Relaxed structures: YScGe2O7

Biaxial strain was applied to YScGe2O7 in the (001) plane. Positive strain is tensile. Indices refer to the conventional cell of the ordered crystal (C2). The atoms and the rest of the lattice relaxed, so that the only stress is the imposed one.

YScGe2O7 (C2), relaxed in r2SCAN+D3(BJ)-ATM:
{"group": "C2", "cell": {"a": 6.816, "b": 8.792, "c": 4.874, "beta": 101.38}, "sites": [["Ge", "4c", 0.2283, 0.2935, 0.4145], ["O", "2b", 0, 0.2342, 0.5], ["O", "4c", 0.1023, 0.8013, 0.2684], ["O", "4c", 0.2141, 0.4601, 0.2177], ["O", "4c", 0.2376, 0.6367, 0.7923], ["Sc", "2a", 0, 0.61, 0], ["Y", "2a", 0, 0.0024, 0]]}

YScGe2O7 (C2), -0.8% biaxial strain in the (001) plane, relaxed in HSE06:
{"group": "C2", "cell": {"a": 6.739, "b": 8.789, "c": 4.932, "beta": 101.49}, "sites": [["Ge", "4c", 0.2298, 0.2936, 0.4123], ["O", "2b", 0, 0.2389, 0.5], ["O", "4c", 0.1006, 0.8003, 0.2715], ["O", "4c", 0.215, 0.4598, 0.2165], ["O", "4c", 0.2398, 0.6371, 0.7947], ["Sc", "2a", 0, 0.6101, 0], ["Y", "2a", 0, 0.9993, 0]]}

YScGe2O7 (C2), -0.8% biaxial strain in the (001) plane, relaxed in PBEsol:
{"group": "C2", "cell": {"a": 6.735, "b": 8.745, "c": 4.924, "beta": 101.14}, "sites": [["Ge", "4c", 0.2317, 0.2941, 0.4144], ["O", "2b", 0, 0.2336, 0.5], ["O", "4c", 0.0983, 0.8016, 0.2684], ["O", "4c", 0.2155, 0.4617, 0.2159], ["O", "4c", 0.2373, 0.6349, 0.792], ["Sc", "2a", 0, 0.6095, 0], ["Y", "2a", 0, 0.0022, 0]]}

YScGe2O7 (C2), -0.8% biaxial strain in the (001) plane, relaxed in r2SCAN:
{"group": "C2", "cell": {"a": 6.769, "b": 8.753, "c": 4.921, "beta": 101.22}, "sites": [["Ge", "4c", 0.2298, 0.2936, 0.4153], ["O", "2b", 0, 0.2346, 0.5], ["O", "4c", 0.1018, 0.8014, 0.2692], ["O", "4c", 0.2147, 0.4604, 0.218], ["O", "4c", 0.2371, 0.6363, 0.7911], ["Sc", "2a", 0, 0.6097, 0], ["Y", "2a", 0, 0.0023, 0]]}

YScGe2O7 (C2), -0.8% biaxial strain in the (001) plane, relaxed in r2SCAN+D3(BJ)-ATM:
{"group": "C2", "cell": {"a": 6.761, "b": 8.722, "c": 4.911, "beta": 101.11}, "sites": [["Ge", "4c", 0.2302, 0.2936, 0.4162], ["O", "2b", 0, 0.2339, 0.5], ["O", "4c", 0.1018, 0.8018, 0.2683], ["O", "4c", 0.2148, 0.4606, 0.2182], ["O", "4c", 0.2361, 0.6356, 0.7893], ["Sc", "2a", 0, 0.6095, 0], ["Y", "2a", 0, 0.0034, 0]]}

YScGe2O7 (C2), -1.6% biaxial strain in the (001) plane, relaxed in HSE06:
{"group": "C2", "cell": {"a": 6.685, "b": 8.719, "c": 4.969, "beta": 101.2}, "sites": [["Ge", "4c", 0.2317, 0.2937, 0.4138], ["O", "2b", 0, 0.2384, 0.5], ["O", "4c", 0.1, 0.8008, 0.2718], ["O", "4c", 0.2155, 0.4604, 0.2173], ["O", "4c", 0.2387, 0.636, 0.7924], ["Sc", "2a", 0, 0.6095, 0], ["Y", "2a", 0, 0.0001, 0]]}

YScGe2O7 (C2), -1.6% biaxial strain in the (001) plane, relaxed in PBEsol:
{"group": "C2", "cell": {"a": 6.681, "b": 8.674, "c": 4.961, "beta": 100.85}, "sites": [["Ge", "4c", 0.2337, 0.2943, 0.4159], ["O", "2b", 0, 0.2333, 0.5], ["O", "4c", 0.0977, 0.8021, 0.2685], ["O", "4c", 0.216, 0.4623, 0.2164], ["O", "4c", 0.236, 0.6336, 0.789], ["Sc", "2a", 0, 0.6089, 0], ["Y", "2a", 0, 0.0032, 0]]}

YScGe2O7 (C2), -1.6% biaxial strain in the (001) plane, relaxed in r2SCAN:
{"group": "C2", "cell": {"a": 6.715, "b": 8.683, "c": 4.957, "beta": 100.94}, "sites": [["Ge", "4c", 0.2317, 0.2938, 0.4168], ["O", "2b", 0, 0.2342, 0.5], ["O", "4c", 0.1014, 0.8019, 0.2692], ["O", "4c", 0.2152, 0.4609, 0.2185], ["O", "4c", 0.2358, 0.6351, 0.7882], ["Sc", "2a", 0, 0.6092, 0], ["Y", "2a", 0, 0.0033, 0]]}

YScGe2O7 (C2), -1.6% biaxial strain in the (001) plane, relaxed in r2SCAN+D3(BJ)-ATM:
{"group": "C2", "cell": {"a": 6.707, "b": 8.652, "c": 4.947, "beta": 100.83}, "sites": [["Ge", "4c", 0.2321, 0.2938, 0.4177], ["O", "2b", 0, 0.2336, 0.5], ["O", "4c", 0.1014, 0.8022, 0.2683], ["O", "4c", 0.2154, 0.4611, 0.2188], ["O", "4c", 0.2348, 0.6343, 0.7864], ["Sc", "2a", 0, 0.609, 0], ["Y", "2a", 0, 0.0044, 0]]}

YScGe2O7 (C2), -2.4% biaxial strain in the (001) plane, relaxed in HSE06:
{"group": "C2", "cell": {"a": 6.631, "b": 8.648, "c": 5.005, "beta": 100.92}, "sites": [["Ge", "4c", 0.2336, 0.2939, 0.4152], ["O", "2b", 0, 0.238, 0.5], ["O", "4c", 0.0994, 0.8013, 0.2721], ["O", "4c", 0.2159, 0.461, 0.2177], ["O", "4c", 0.2375, 0.6349, 0.79], ["Sc", "2a", 0, 0.609, 0], ["Y", "2a", 0, 0.001, 0]]}

YScGe2O7 (C2), -2.4% biaxial strain in the (001) plane, relaxed in PBEsol:
{"group": "C2", "cell": {"a": 6.626, "b": 8.604, "c": 4.998, "beta": 100.55}, "sites": [["Ge", "4c", 0.2356, 0.2945, 0.4173], ["O", "2b", 0, 0.2331, 0.5], ["O", "4c", 0.0971, 0.8026, 0.2688], ["O", "4c", 0.2163, 0.4628, 0.2168], ["O", "4c", 0.2348, 0.6323, 0.7861], ["Sc", "2a", 0, 0.6084, 0], ["Y", "2a", 0, 0.0042, 0]]}

YScGe2O7 (C2), -2.4% biaxial strain in the (001) plane, relaxed in r2SCAN:
{"group": "C2", "cell": {"a": 6.66, "b": 8.612, "c": 4.993, "beta": 100.66}, "sites": [["Ge", "4c", 0.2336, 0.2939, 0.4183], ["O", "2b", 0, 0.2338, 0.5], ["O", "4c", 0.1009, 0.8024, 0.2693], ["O", "4c", 0.2157, 0.4613, 0.2189], ["O", "4c", 0.2345, 0.6338, 0.7854], ["Sc", "2a", 0, 0.6087, 0], ["Y", "2a", 0, 0.0043, 0]]}

YScGe2O7 (C2), -2.4% biaxial strain in the (001) plane, relaxed in r2SCAN+D3(BJ)-ATM:
{"group": "C2", "cell": {"a": 6.652, "b": 8.581, "c": 4.982, "beta": 100.55}, "sites": [["Ge", "4c", 0.234, 0.294, 0.4192], ["O", "2b", 0, 0.2332, 0.5], ["O", "4c", 0.1009, 0.8028, 0.2683], ["O", "4c", 0.2159, 0.4616, 0.2192], ["O", "4c", 0.2335, 0.633, 0.7834], ["Sc", "2a", 0, 0.6085, 0], ["Y", "2a", 0, 0.0055, 0]]}

YScGe2O7 (C2), -2.4% biaxial strain in the (001) plane, other dimensions held, relaxed in HSE06:
{"group": "C2", "cell": {"a": 6.631, "b": 8.648, "c": 4.891, "beta": 101.49}, "sites": [["Ge", "4c", 0.2322, 0.2939, 0.415], ["O", "2b", 0, 0.2347, 0.5], ["O", "4c", 0.0989, 0.802, 0.2677], ["O", "4c", 0.2157, 0.4613, 0.2178], ["O", "4c", 0.2352, 0.6338, 0.7865], ["Sc", "2a", 0, 0.6098, 0], ["Y", "2a", 0, 0.0034, 0]]}

YScGe2O7 (C2), -2.4% biaxial strain in the (001) plane, other dimensions held, relaxed in PBEsol:
{"group": "C2", "cell": {"a": 6.626, "b": 8.604, "c": 4.883, "beta": 101.15}, "sites": [["Ge", "4c", 0.2342, 0.2945, 0.4174], ["O", "2b", 0, 0.2299, 0.5], ["O", "4c", 0.0968, 0.8036, 0.264], ["O", "4c", 0.2165, 0.4629, 0.2165], ["O", "4c", 0.2317, 0.6307, 0.7809], ["Sc", "2a", 0, 0.6093, 0], ["Y", "2a", 0, 0.0071, 0]]}

YScGe2O7 (C2), -2.4% biaxial strain in the (001) plane, other dimensions held, relaxed in r2SCAN:
{"group": "C2", "cell": {"a": 6.66, "b": 8.612, "c": 4.88, "beta": 101.22}, "sites": [["Ge", "4c", 0.2323, 0.294, 0.4181], ["O", "2b", 0, 0.2309, 0.5], ["O", "4c", 0.1004, 0.8033, 0.2649], ["O", "4c", 0.2156, 0.4615, 0.2186], ["O", "4c", 0.2318, 0.6325, 0.7812], ["Sc", "2a", 0, 0.6095, 0], ["Y", "2a", 0, 0.0069, 0]]}

YScGe2O7 (C2), -2.4% biaxial strain in the (001) plane, other dimensions held, relaxed in r2SCAN+D3(BJ)-ATM:
{"group": "C2", "cell": {"a": 6.652, "b": 8.581, "c": 4.87, "beta": 101.11}, "sites": [["Ge", "4c", 0.2327, 0.294, 0.4191], ["O", "2b", 0, 0.2303, 0.5], ["O", "4c", 0.1004, 0.8038, 0.2638], ["O", "4c", 0.2159, 0.4617, 0.2186], ["O", "4c", 0.2307, 0.6316, 0.7789], ["Sc", "2a", 0, 0.6093, 0], ["Y", "2a", 0, 0.0082, 0]]}
